Au2MgSiSe2Te2 (C2)

This crystal was derived from Ag2CdSiSe2Te2 (C2) by replacing Ag by Au, then replacing Cd by Mg.

Method
We optimised the atoms and lattice with plane-wave PBEsol in our DFT code, keeping the symmetry. We then ran the hybrid HSE06 (our DFT code) on the result. For comparison we relaxed it with the machine-learned potential PET-OMAD-S+D3(BJ).

Computing times, on virtual CPUs of a shared AMD EPYC server
Method | k-points | One run
PBEsol (our DFT code) | 5×5×5 | 67 s on 1 CPU
TASK (GPAW) | 5×5×5 | not given
B3LYP (VASP) | 3×3×3 | not given
HSE06 (our DFT code) | 3×3×3 | 84 s on 1 CPU
PET-OMAD-S+D3(BJ) | n/a | under 1 s on 1 CPU
One run is the wall time to compute the 8-atom cell from scratch, at fixed geometry with those k-points, plus any analysis of its bands, orbitals and charges, which differs between methods.

An atom moved by 1.4 Å as the cell relaxed, so its bonds may not be those that it was built with. The cell's proportions changed by 39% as it relaxed. Spin-orbit coupling is left out of the properties listed below, though the crystal holds Te.

Structure
The crystal is monoclinic (C2). Its primitive cell in extended XYZ format, in Å:
8
Lattice="6.8067 -2.4818 -0.0354 6.8067 2.4818 -0.0354 -2.6263 0 6.2142" pbc="T T T"
Si 5.493 -2.367 3.072
Se 7.327 -1.082 2.419
Se 3.66 -1.082 3.725
Au 1.465 0.002 0.696
Au 9.522 0.002 5.448
Mg 6.807 0.028 -0.035
Te 6.619 1.165 4.897
Te 4.368 1.165 1.246

Properties
Property | Method and value
Band gap (eV) | PBEsol gives 1.34, HSE06 gives 2.07
Formation energy (eV/atom) | PBEsol gives −0.293, PET-OMAD-S+D3(BJ) gives −0.228
Volume per atom (Å³) | PBEsol gives 26.19, PET-OMAD-S+D3(BJ) gives 23.88
Mean static permittivity | PBEsol gives 14.3
Bulk modulus (GPa) | PBEsol gives 26, PET-OMAD-S+D3(BJ) gives 39
Harmonic-mean electron mass (m_e) | PBEsol gives 0.383

In PBEsol the gap is indirect. r2SCAN in our DFT code has no result, as it relaxes the parent to another structure. r2SCAN in the program VASP has no result, as it relaxes the parent to another structure.

Stability
At 0 K, PBEsol finds no imaginary vibration at the zone centre.